Relaxed structures: RhTeBr

One point defect at a time was put into a sheet of RhTeBr: Te-on-Br antisite; Rh vacancy; Te vacancy. The perfect cell has 36 atoms. Its lattice was held, and the atoms relaxed.

A sheet of RhTeBr, relaxed in PBEsol:
36
Lattice="5.2061 11.3135 0 -10.4121 0 0 0 0 18.1063" pbc="T T F"
Br -6.508 1.199 6.596
Br -1.302 1.199 6.596
Br -6.508 4.97 6.596
Br -1.302 4.97 6.596
Br -1.302 8.741 6.596
Br 3.905 8.741 6.596
Te -9.111 2.515 7.96
Te -3.905 2.515 7.96
Te -3.905 6.287 7.96
Te 1.302 6.287 7.96
Te -3.905 10.058 7.96
Te 1.302 10.058 7.96
Rh -6.508 3.16 8.427
Rh -1.302 3.16 8.427
Rh -6.508 6.931 8.427
Rh -1.302 6.931 8.427
Rh -1.302 10.702 8.427
Rh 3.905 10.702 8.427
Rh -9.111 0.611 9.68
Rh -3.905 0.611 9.68
Rh -3.905 4.382 9.68
Rh 1.302 4.382 9.68
Rh -3.905 8.153 9.68
Rh 1.302 8.153 9.68
Te -6.508 1.256 10.147
Te -1.302 1.256 10.147
Te -6.508 5.027 10.147
Te -1.302 5.027 10.147
Te -1.302 8.798 10.147
Te 3.905 8.798 10.147
Br -9.111 2.572 11.51
Br -3.905 2.572 11.51
Br -3.905 6.343 11.51
Br 1.302 6.343 11.51
Br -3.905 10.115 11.51
Br 1.302 10.115 11.51

A neutral Te-on-Br antisite in a sheet of RhTeBr, 36-atom cell, relaxed in PBEsol:
36
Lattice="5.2061 11.3135 0 -10.4121 0 0 0 0 18.1063" pbc="T T F"
Br -1.302 1.169 6.547
Te -6.508 1.309 6.63
Br -6.508 4.993 6.616
Br -1.302 4.976 6.553
Br -1.302 8.741 6.597
Br 3.905 8.737 6.574
Te -9.057 2.466 7.965
Te -3.958 2.466 7.965
Te -3.916 6.292 7.957
Te 1.313 6.292 7.957
Te -3.903 10.051 7.968
Te 1.3 10.051 7.968
Rh -1.302 3.144 8.352
Rh -1.302 6.91 8.404
Rh -6.508 6.964 8.439
Rh -1.302 10.712 8.428
Rh 3.905 10.7 8.404
Rh -6.508 3.221 8.51
Rh -9.101 0.59 9.701
Rh -3.914 0.59 9.701
Rh -3.95 4.39 9.672
Rh 1.347 4.39 9.672
Rh -3.909 8.152 9.682
Rh 1.306 8.152 9.682
Te -1.302 1.269 10.104
Te -1.302 4.982 10.09
Te -6.508 1.259 10.161
Te -6.508 5.122 10.23
Te -1.302 8.744 10.181
Te 3.905 8.823 10.153
Br -9.108 2.578 11.504
Br -3.907 2.578 11.504
Br -3.848 6.311 11.495
Br 1.245 6.311 11.495
Br -3.906 10.105 11.526
Br 1.303 10.105 11.526

A neutral Rh vacancy in a sheet of RhTeBr, 36-atom cell, relaxed in PBEsol:
35
Lattice="5.2061 11.3135 0 -10.4121 0 0 0 0 18.1063" pbc="T T F"
Br -6.508 5.128 6.501
Br -6.508 1.124 6.592
Br -1.302 1.167 6.587
Br -1.302 4.96 6.59
Br 3.905 8.732 6.637
Br -1.302 8.761 6.635
Te -3.915 6.262 7.949
Te 1.312 6.262 7.949
Te -9.164 2.566 7.977
Te -3.852 2.566 7.977
Te -3.901 10.07 7.966
Te 1.298 10.07 7.966
Rh -1.302 3.147 8.427
Rh -6.508 6.866 8.419
Rh -1.302 6.921 8.42
Rh 3.905 10.693 8.433
Rh -1.302 10.747 8.454
Rh -9.078 0.654 9.678
Rh -3.937 0.654 9.678
Rh -3.894 4.383 9.704
Rh 1.291 4.383 9.704
Rh -3.916 8.146 9.67
Rh 1.313 8.146 9.67
Te -6.508 4.924 10.059
Te -1.302 5.036 10.142
Te -1.302 1.238 10.16
Te -6.508 1.263 10.163
Te -1.302 8.779 10.153
Te 3.905 8.774 10.153
Br -9.122 2.573 11.544
Br -3.893 2.573 11.544
Br -3.992 6.344 11.51
Br 1.389 6.344 11.51
Br -3.908 10.123 11.489
Br 1.305 10.123 11.489

A neutral Te vacancy in a sheet of RhTeBr, 36-atom cell, spin-polarized, relaxed in PBEsol:
35
Lattice="5.2061 11.3135 0 -10.4121 0 0 0 0 18.1063" pbc="T T F"
Br -6.508 1.222 6.517
Br -1.302 1.204 6.61
Br -1.302 4.989 6.599
Br 3.905 8.723 6.607
Br -1.302 8.758 6.605
Br -6.508 4.859 6.689
Te -9.114 2.505 7.966
Te -3.901 2.505 7.966
Te -3.888 6.293 8
Te 1.285 6.293 8
Te -3.919 10.077 8.006
Te 1.316 10.077 8.006
Rh -1.302 10.735 8.242
Rh -6.508 3.077 8.364
Rh -1.302 3.183 8.444
Rh -6.508 6.94 8.434
Rh -1.302 6.959 8.432
Rh 3.905 10.735 8.467
Rh -9.171 0.64 9.693
Rh -3.844 0.64 9.693
Rh -3.919 4.362 9.699
Rh 1.316 4.362 9.699
Rh -3.898 8.162 9.712
Rh 1.295 8.162 9.712
Te -6.508 4.974 10.086
Te -1.302 8.931 10.074
Te -1.302 1.306 10.17
Te -1.302 5.052 10.159
Te 3.905 8.798 10.165
Br -8.76 2.465 11.419
Br -4.255 2.465 11.419
Br -3.93 6.334 11.531
Br 1.327 6.334 11.531
Br -3.899 10.144 11.508
Br 1.295 10.144 11.508
